Sc4Ir7Co (C2/m)

The starting structure is that of ScIr2 (Fd-3m), with 1/8 of the Ir replaced by Co in one ordered arrangement.

Method
Structure relaxed by PBEsol in a DFT program. Also run on that structure: r2SCAN. Relaxed separately: the machine-learned potential MACE-MPA-0.

Computing times, on virtual CPUs of a shared Intel Xeon (Granite Rapids) server
Method | k-points | One run
PBEsol | 7×7×4 | 3.2 min on 1 CPU
r2SCAN | 7×7×4 | 3.9 min on 1 CPU
MACE-MPA-0 | n/a | under 1 s on 1 CPU
One run is the wall time to compute the 12-atom cell from scratch, at fixed geometry with those k-points, plus any analysis of its bands, orbitals and charges, which differs between methods.

The density of states is a broadened average over interpolated bands, and can be 20% or more from the value at the Fermi level itself. The properties listed below are for a state with no moment on Co.

Structure
The crystal is monoclinic (C2/m). Its primitive cell in POSCAR format:
Sc4Ir7Co
1.0
-1.5223 -2.592 -4.1086
-1.5223 2.592 -4.1086
8.9741 0 0.0003
Sc Co Ir
4 1 7
Direct
0.9375 0.9375 0.8116
0.5601 0.5601 0.6864
0.4399 0.4399 0.3136
0.0625 0.0625 0.1884
0 0 0.5
0 0.5 0
0.5 0 0
0.2412 0.2412 0.746
0.5 0.5 0
0.5 0 0.5
0 0.5 0.5
0.7588 0.7588 0.254

Properties
Property | Method and value
Formation energy (eV/atom) | PBEsol gives −0.700, MACE-MPA-0 gives −0.720
Volume per atom (Å³) | PBEsol gives 15.93, MACE-MPA-0 gives 16.41
Bulk modulus (GPa) | MACE-MPA-0 gives 212
Density of states within 0.4 eV of E_F (states/eV per atom) | PBEsol gives 0.84, r2SCAN gives 0.77
Highest phonon at Γ (cm⁻¹) | PBEsol gives 285, MACE-MPA-0 gives 254

It has no band gap in PBEsol.

Stability
At 0 K, PBEsol finds it unstable, with imaginary vibration at the zone centre (down to 45i cm⁻¹).